Relaxed structures: InP

A uniaxial stress strained InP along [0001]. Positive strain is tensile. The atoms and the rest of the lattice relaxed, so that the only stress is the imposed one.

InP (P63mc), +1.2% uniaxial strain along [0001], relaxed in PBEsol (VASP):
{"group": "P6_3mc", "cell": {"a": 4.138, "c": 6.894}, "sites": [["In", "2b", "1/3", "2/3", 0.4984], ["P", "2b", "1/3", "2/3", 0.1261]]}

InP (P63mc), +2.4% uniaxial strain along [0001], relaxed in PBEsol (VASP):
{"group": "P6_3mc", "cell": {"a": 4.128, "c": 6.975}, "sites": [["In", "2b", "1/3", "2/3", 0.4973], ["P", "2b", "1/3", "2/3", 0.1272]]}

InP (P63mc), +3.6% uniaxial strain along [0001], relaxed in PBEsol (VASP):
{"group": "P6_3mc", "cell": {"a": 4.119, "c": 7.057}, "sites": [["In", "2b", "1/3", "2/3", 0.4964], ["P", "2b", "1/3", "2/3", 0.1281]]}

InP (P63mc), +3.6% uniaxial strain along [0001], other dimensions held, relaxed in PBEsol (VASP):
{"group": "P6_3mc", "cell": {"a": 4.15, "c": 7.057}, "sites": [["In", "2b", "1/3", "2/3", 0.4971], ["P", "2b", "1/3", "2/3", 0.1274]]}
